Relaxed structures: TaNbPd4

In TaNbPd4, every Ta atom was replaced by Ti, Mo or Hf. Each began in the structure of TaNbPd4, and the atoms and the lattice relaxed within its symmetry.

TaNbPd4 (Pmmm), relaxed in PBEsol:
{"group": "Pmmm", "cell": {"a": 2.825, "b": 3.877, "c": 8.36}, "sites": [["Nb", "1h", 0.5, 0.5, 0.5], ["Pd", "2q", 0, 0, 0.3336], ["Pd", "2t", 0.5, 0.5, 0.1653], ["Ta", "1a", 0, 0, 0]]}

TaNbPd4 (Pmmm), relaxed in r2SCAN+SOC:
{"group": "Pmmm", "cell": {"a": 2.861, "b": 3.872, "c": 8.428}, "sites": [["Nb", "1h", 0.5, 0.5, 0.5], ["Pd", "2q", 0, 0, 0.3334], ["Pd", "2t", 0.5, 0.5, 0.1648], ["Ta", "1a", 0, 0, 0]]}

TiNbPd4 (Pmmm), relaxed in PBEsol:
{"group": "Pmmm", "cell": {"a": 2.831, "b": 3.795, "c": 8.383}, "sites": [["Nb", "1h", 0.5, 0.5, 0.5], ["Pd", "2q", 0, 0, 0.333], ["Pd", "2t", 0.5, 0.5, 0.1621], ["Ti", "1a", 0, 0, 0]]}

TiNbPd4 (Pmmm), relaxed in r2SCAN+SOC:
{"group": "Pmmm", "cell": {"a": 2.898, "b": 3.748, "c": 8.481}, "sites": [["Nb", "1h", 0.5, 0.5, 0.5], ["Pd", "2q", 0, 0, 0.3335], ["Pd", "2t", 0.5, 0.5, 0.161], ["Ti", "1a", 0, 0, 0]]}

MoNbPd4 (Pmmm), relaxed in r2SCAN+SOC:
{"group": "Pmmm", "cell": {"a": 2.78, "b": 3.941, "c": 8.313}, "sites": [["Mo", "1a", 0, 0, 0], ["Nb", "1h", 0.5, 0.5, 0.5], ["Pd", "2q", 0, 0, 0.3312], ["Pd", "2t", 0.5, 0.5, 0.1631]]}

HfNbPd4 (Pmmm), relaxed in PBEsol:
{"group": "Pmmm", "cell": {"a": 3.346, "b": 3.379, "c": 8.505}, "sites": [["Hf", "1a", 0, 0, 0], ["Nb", "1h", 0.5, 0.5, 0.5], ["Pd", "2q", 0, 0, 0.341], ["Pd", "2t", 0.5, 0.5, 0.1664]]}

HfNbPd4 (Pmmm), relaxed in r2SCAN+SOC:
{"group": "Pmmm", "cell": {"a": 3.377, "b": 3.39, "c": 8.567}, "sites": [["Hf", "1a", 0, 0, 0], ["Nb", "1h", 0.5, 0.5, 0.5], ["Pd", "2q", 0, 0, 0.3412], ["Pd", "2t", 0.5, 0.5, 0.1658]]}

HfNbPd4 (Pmmm), held on the lattice of TaNbPd4, relaxed in r2SCAN:
{"group": "Pmmm", "cell": {"a": 2.858, "b": 3.877, "c": 8.426}, "sites": [["Hf", "1a", 0, 0, 0], ["Nb", "1h", 0.5, 0.5, 0.5], ["Pd", "2q", 0, 0, 0.3361], ["Pd", "2t", 0.5, 0.5, 0.1685]]}

HfNbPd4 (Pmmm), held on the lattice of TaNbPd4, relaxed in PBEsol:
{"group": "Pmmm", "cell": {"a": 2.825, "b": 3.877, "c": 8.36}, "sites": [["Hf", "1a", 0, 0, 0], ["Nb", "1h", 0.5, 0.5, 0.5], ["Pd", "2q", 0, 0, 0.3361], ["Pd", "2t", 0.5, 0.5, 0.1692]]}

HfNbPd4 (Pmmm), held on the lattice of TaNbPd4, relaxed in r2SCAN+SOC:
{"group": "Pmmm", "cell": {"a": 2.861, "b": 3.871, "c": 8.428}, "sites": [["Hf", "1a", 0, 0, 0], ["Nb", "1h", 0.5, 0.5, 0.5], ["Pd", "2q", 0, 0, 0.336], ["Pd", "2t", 0.5, 0.5, 0.1683]]}
